Relaxed structures: CdHg4SSe4

Films of CdHg4SSe4 with (010) faces were cut to different thicknesses. Each has the bulk's composition, and bare surfaces. Indices refer to the conventional cell of the ordered crystal (Imm2). On the tetragonal axes of the simpler crystal in which S and Se aren't told apart, (010) is of the type {100}. The in-plane lattice was held at the bulk's, and all atoms relaxed.

CdHg4SSe4 (Imm2), relaxed in r2SCAN+D4:
{"group": "Imm2", "cell": {"a": 4.326, "b": 4.327, "c": 30.303}, "sites": [["Cd", "2a", 0, 0, 0.5022], ["Hg", "2a", 0, 0, 0.1035], ["Hg", "2a", 0, 0, 0.298], ["Hg", "2a", 0, 0, 0.6957], ["Hg", "2a", 0, 0, 0.9006], ["S", "2b", 0, 0.5, 0.6496], ["Se", "2b", 0, 0.5, 0.0522], ["Se", "2b", 0, 0.5, 0.2469], ["Se", "2b", 0, 0.5, 0.452], ["Se", "2b", 0, 0.5, 0.8493]]}

The (010) surface of CdHg4SSe4 (Imm2), 4.3 Å film, relaxed in r2SCAN:
20
Lattice="4.3419 0 0 0 30.4339 0 0 0 15.1544" pbc="T T F"
Se 0 1.243 6.182
Se 0 25.692 6.179
Se 0 7.45 6.264
Se 0 13.496 6.256
S 0 19.499 6.542
Cd 2.171 0.204 7.183
Hg 2.171 6.287 7.164
Hg 2.171 12.403 7.25
Hg 2.171 24.584 7.158
Hg 2.171 18.485 7.357
Hg 0 3.269 7.797
Hg 0 27.62 7.905
Hg 0 9.367 7.996
Cd 0 15.421 7.972
Hg 0 21.504 7.99
S 2.171 4.282 8.612
Se 2.171 22.667 8.891
Se 2.171 28.713 8.898
Se 2.171 10.475 8.976
Se 2.171 16.46 8.972

The (010) surface of CdHg4SSe4 (Imm2), 4.3 Å film, relaxed in PBEsol:
20
Lattice="4.3078 0 0 0 30.1557 0 0 0 15.1544" pbc="T T F"
Se 0 1.233 6.183
Se 0 25.463 6.184
Se 0 7.382 6.273
Se 0 13.376 6.254
S 0 19.318 6.542
Cd 2.154 0.198 7.182
Hg 2.154 6.224 7.165
Hg 2.154 12.293 7.246
Hg 2.154 24.36 7.153
Hg 2.154 18.314 7.35
Hg 0 3.236 7.804
Hg 0 27.371 7.908
Hg 0 9.282 8.001
Cd 0 15.276 7.972
Hg 0 21.301 7.989
S 2.154 4.24 8.612
Se 2.154 22.46 8.882
Se 2.154 28.454 8.9
Se 2.154 10.386 8.971
Se 2.154 16.311 8.971

The (010) surface of CdHg4SSe4 (Imm2), 4.3 Å film, relaxed in r2SCAN+D4:
20
Lattice="4.3256 0 0 0 30.302 0 0 0 15.1544" pbc="T T F"
Se 0 1.245 6.174
Se 0 13.439 6.249
Se 0 25.58 6.166
Se 0 7.42 6.25
S 0 19.42 6.521
Cd 2.163 0.203 7.182
Hg 2.163 6.256 7.165
Hg 2.163 24.472 7.158
Hg 2.163 12.344 7.254
Hg 2.163 18.404 7.348
Hg 0 3.253 7.807
Hg 0 27.495 7.9
Hg 0 9.321 7.996
Cd 0 15.354 7.972
Hg 0 21.407 7.989
S 2.163 4.269 8.633
Se 2.163 22.571 8.904
Se 2.163 28.59 8.905
Se 2.163 10.429 8.989
Se 2.163 16.396 8.98

The (010) surface of CdHg4SSe4 (Imm2), 6.5 Å film, relaxed in r2SCAN:
30
Lattice="4.3419 0 0 0 30.4339 0 0 0 17.3088" pbc="T T F"
Se 0 1.604 6.255
Se 0 7.434 6.298
Se 0 13.68 6.337
Se 0 25.932 6.297
S 0 19.744 6.419
Cd 2.171 0.341 6.881
Hg 2.171 18.61 6.928
Hg 2.171 24.65 6.934
Hg 2.171 6.164 6.96
Hg 2.171 12.395 6.971
Hg 0 2.759 8.654
S 2.171 4.284 8.654
Hg 0 8.695 8.654
Se 2.171 10.362 8.654
Cd 0 14.992 8.654
Se 2.171 16.588 8.654
Hg 0 21.001 8.654
Se 2.171 22.649 8.654
Hg 0 27.183 8.654
Se 2.171 28.845 8.654
Hg 2.171 6.164 10.348
Hg 2.171 12.395 10.338
Cd 2.171 0.341 10.428
Hg 2.171 18.61 10.38
Hg 2.171 24.65 10.374
S 0 19.744 10.89
Se 0 7.434 11.011
Se 0 13.68 10.972
Se 0 25.932 11.012
Se 0 1.604 11.054

The (010) surface of CdHg4SSe4 (Imm2), 6.5 Å film, relaxed in PBEsol:
30
Lattice="4.3078 0 0 0 30.1557 0 0 0 17.3088" pbc="T T F"
Se 0 1.593 6.269
Se 0 7.369 6.315
Se 0 13.557 6.346
Se 0 25.698 6.311
S 0 19.564 6.435
Cd 2.154 0.342 6.912
Hg 2.154 6.109 6.986
Hg 2.154 12.284 6.991
Hg 2.154 18.44 6.953
Hg 2.154 24.426 6.955
Hg 0 2.739 8.654
S 2.154 4.235 8.654
Hg 0 8.621 8.654
Se 2.154 10.26 8.654
Cd 0 14.845 8.654
Se 2.154 16.424 8.654
Hg 0 20.812 8.654
Se 2.154 22.435 8.654
Hg 0 26.936 8.654
Se 2.154 28.567 8.654
Hg 2.154 6.109 10.323
Hg 2.154 12.284 10.317
Cd 2.154 0.342 10.397
Hg 2.154 18.44 10.355
Hg 2.154 24.426 10.354
S 0 19.564 10.873
Se 0 1.593 11.039
Se 0 7.369 10.994
Se 0 13.557 10.962
Se 0 25.698 10.998

The (010) surface of CdHg4SSe4 (Imm2), 6.5 Å film, relaxed in r2SCAN+D4:
30
Lattice="4.3256 0 0 0 30.302 0 0 0 17.3088" pbc="T T F"
Se 0 1.609 6.247
Se 0 7.405 6.293
Se 0 13.627 6.333
Se 0 25.833 6.291
S 0 19.669 6.413
Cd 2.163 0.34 6.88
Hg 2.163 18.528 6.928
Hg 2.163 24.543 6.934
Hg 2.163 6.128 6.961
Hg 2.163 12.335 6.972
Hg 0 2.732 8.654
S 2.163 4.26 8.654
Hg 0 8.64 8.654
Se 2.163 10.311 8.654
Cd 0 14.92 8.654
Se 2.163 16.517 8.654
Hg 0 20.903 8.654
Se 2.163 22.553 8.654
Hg 0 27.059 8.654
Se 2.163 28.723 8.654
Hg 2.163 6.128 10.348
Hg 2.163 12.335 10.336
Cd 2.163 0.34 10.429
Hg 2.163 18.528 10.381
Hg 2.163 24.543 10.374
S 0 19.669 10.896
Se 0 7.405 11.016
Se 0 13.627 10.975
Se 0 25.833 11.017
Se 0 1.609 11.061

The (010) surface of CdHg4SSe4 (Imm2), 8.6 Å film, relaxed in r2SCAN+D4:
40
Lattice="4.3256 0 0 0 30.302 0 0 0 19.4632" pbc="T T F"
Se 0 13.542 6.151
Se 0 1.516 6.326
Se 0 7.275 6.259
S 0 19.559 6.294
Se 0 25.664 6.284
Hg 2.163 18.507 7.032
Hg 2.163 12.394 7.05
Cd 2.163 0.398 7.224
Hg 2.163 24.485 7.2
Hg 2.163 6.174 7.259
Hg 0 9.079 8.109
Cd 0 15.1 8.242
Hg 0 21.174 8.185
Hg 0 27.295 8.288
Hg 0 3.093 8.408
Se 2.163 16.537 8.73
Se 2.163 10.457 8.789
Se 2.163 22.534 8.888
Se 2.163 28.719 8.907
S 2.163 4.367 8.956
S 0 19.518 10.507
Se 0 7.383 10.575
Se 0 13.568 10.557
Se 0 1.386 10.733
Se 0 25.608 10.674
Hg 2.163 18.244 11.055
Hg 2.163 12.144 11.176
Cd 2.163 30.251 11.221
Hg 2.163 6.023 11.278
Hg 2.163 24.23 11.354
Cd 0 15.549 12.239
Hg 0 21.325 12.204
Hg 0 9.334 12.263
Hg 0 3.356 12.431
Hg 0 27.545 12.413
Se 2.163 16.667 13.137
S 2.163 4.408 13.169
Se 2.163 10.513 13.18
Se 2.163 22.426 13.204
Se 2.163 28.693 13.313
